Crystal record: AsSb3S3Te3 (Pm)

This crystal was built from BiSb3S3Te3 (Pm; itself made from Sb2Te3 by substitution) by replacing Bi by As.

Method
The geometry is from r2SCAN+D3(BJ) (VASP, 450 eV cutoff) under symmetry constraints. Single-point runs followed with G0W0@r2SCAN (VASP). Values from rev-vdW-DF2 (VASP) follow a separate relaxation.

Computing times, on virtual CPUs of a shared Intel Xeon server
Method | k-points | One run
r2SCAN+D3(BJ) (VASP) | 4×6×3 | 4.2 min on 1 CPU
rev-vdW-DF2 (VASP) | 4×6×3 | 3.5 min on 1 CPU
rMS-RPBEl (VASP) | 4×6×3 | 4.4 min on 1 CPU
r2SCAN0 (VASP) | 2×3×2 | 2.7 min on 4 CPUs
HSE06+D3(BJ) (VASP) | 3×4×2 | 5.7 min on 8 CPUs
G0W0@r2SCAN (VASP) | 2×4×2 | 18 min on 16 CPUs
evGW0@r2SCAN (VASP) | 2×4×2 | 22 min on 16 CPUs
One run is the wall time to compute the 10-atom cell from scratch, at fixed geometry with those k-points, plus any analysis of its bands, orbitals and charges, which differs between methods. Semilocal runs correct the energies, forces and stresses of HSE06+D3(BJ) (VASP) for a coarse k-mesh, and a single run's time leaves them out.

The G0W0@r2SCAN gap is rough, as its basis and k-mesh aren't fully converged. Spin-orbit coupling is left out of the properties listed below, though the crystal holds Sb and Te. The formation energy's elemental references include the S8 molecule.

Structure
The crystal is monoclinic (Pm). Its primitive cell in POSCAR format:
AsSb3S3Te3
1.0
6.9376 0 -0.0743
0 4.0238 0
-2.4112 0 10.1005
S Sb Te As
3 3 3 1
Direct
0.2042 0 0.6777
0.2932 0.5 0.3121
0.4969 0.5 0.0014
0.5549 0 0.8194
0.4054 0 0.1685
0.9218 0.5 0.2025
0.8252 0 0.3776
0.0044 0 0.9831
0.706 0.5 0.652
0.0881 0.5 0.8057

Properties
Property | Method and value
Band gap (eV) | r2SCAN+D3(BJ) gives 0.27, G0W0@r2SCAN gives 0.41, rev-vdW-DF2 gives 0.06
Formation energy (eV/atom) | r2SCAN+D3(BJ) gives −0.136, rev-vdW-DF2 gives −0.164
Volume per atom (Å³) | r2SCAN+D3(BJ) gives 28.12, rev-vdW-DF2 gives 27.97

The self-consistent evGW0@r2SCAN in the program VASP gives a band gap of 0.38 eV. r2SCAN0 typically makes a semiconductor's gap 0.7 eV too wide. The hybrid r2SCAN0 in the program VASP disagrees on the band gap, giving 1.05 eV.